Relaxed structures: TiMnRh2

Films of TiMnRh2 with (110) faces were cut to different thicknesses. Each has the bulk's composition, and bare surfaces. The in-plane lattice was held at the bulk's, and all atoms relaxed.

TiMnRh2 (P4/mmm), spin-polarized, relaxed in PBEsol:
{"group": "P4/mmm", "cell": {"a": 3.075, "c": 5.937}, "sites": [["Mn", "1b", 0, 0, 0.5], ["Rh", "2h", 0.5, 0.5, 0.2455], ["Ti", "1a", 0, 0, 0]]}

The (110) surface of TiMnRh2 (P4/mmm), 4.3 Å film, spin-polarized, relaxed in PBEsol:
8
Lattice="5.9367 0 0 0 4.3482 0 0 0 15.1741" pbc="T T F"
Ti 0 2.174 6.518
Mn 2.968 2.174 6.451
Rh 1.449 0 6.664
Rh 4.488 0 6.664
Rh 1.449 2.174 8.511
Rh 4.488 2.174 8.511
Ti 0 0 8.656
Mn 2.968 0 8.723

The (110) surface of TiMnRh2 (P4/mmm), 6.5 Å film, spin-polarized, relaxed in PBEsol:
12
Lattice="5.9367 0 0 0 4.3482 0 0 0 17.3482" pbc="T T F"
Ti 0 2.174 6.504
Mn 2.968 2.174 6.455
Rh 1.461 0 6.66
Rh 4.476 0 6.66
Ti 0 0 8.674
Mn 2.968 0 8.674
Rh 1.464 2.174 8.674
Rh 4.473 2.174 8.674
Rh 1.461 0 10.688
Rh 4.476 0 10.688
Ti 0 2.174 10.844
Mn 2.968 2.174 10.893

The (110) surface of TiMnRh2 (P4/mmm), 8.7 Å film, spin-polarized, relaxed in PBEsol:
16
Lattice="5.9367 0 0 0 4.3482 0 0 0 19.5223" pbc="T T F"
Mn 2.968 2.174 6.446
Ti 0 2.174 6.468
Rh 1.455 0 6.682
Rh 4.482 0 6.682
Ti 0 0 8.66
Mn 2.968 0 8.704
Rh 1.463 2.174 8.658
Rh 4.474 2.174 8.658
Mn 2.968 2.174 10.819
Rh 1.463 0 10.864
Rh 4.474 0 10.864
Ti 0 2.174 10.863
Rh 1.455 2.174 12.84
Rh 4.482 2.174 12.84
Ti 0 0 13.055
Mn 2.968 0 13.076
